Relaxed structures: In5PAs4

In In5PAs4, every In atom was replaced by Al or Ga. Each began in the structure of In5PAs4, and the atoms and the lattice relaxed within its symmetry.

Ga5PAs4 (Cm), held on the lattice of In5PAs4, relaxed in r2SCAN (VASP):
{"group": "Cm", "cell": {"a": 7.432, "b": 4.291, "c": 17.695, "beta": 98.05}, "sites": [["As", "2a", 0.099, 0.5, 0.797], ["As", "2a", 0.3013, 0.5, 0.4036], ["As", "2a", 0.4005, 0, 0.2015], ["As", "2a", 0.4997, 0.5, 0.9992], ["Ga", "2a", 0.0484, 0.5, 0.6455], ["Ga", "2a", 0.1515, 0, 0.4545], ["Ga", "2a", 0.2508, 0.5, 0.2523], ["Ga", "2a", 0.3499, 0, 0.0499], ["Ga", "2a", 0.4492, 0.5, 0.8477], ["P", "2a", 0.1996, 0, 0.5987]]}

Ga5PAs4 (Cm), held on the lattice of In5PAs4, relaxed in PBEsol (VASP):
{"group": "Cm", "cell": {"a": 7.41, "b": 4.278, "c": 17.627, "beta": 98.06}, "sites": [["As", "2a", 0.099, 0.5, 0.7969], ["As", "2a", 0.3013, 0.5, 0.4037], ["As", "2a", 0.4005, 0, 0.2016], ["As", "2a", 0.4997, 0.5, 0.9992], ["Ga", "2a", 0.0484, 0.5, 0.6453], ["Ga", "2a", 0.1516, 0, 0.4546], ["Ga", "2a", 0.2508, 0.5, 0.2524], ["Ga", "2a", 0.3499, 0, 0.05], ["Ga", "2a", 0.4492, 0.5, 0.8476], ["P", "2a", 0.1996, 0, 0.5988]]}
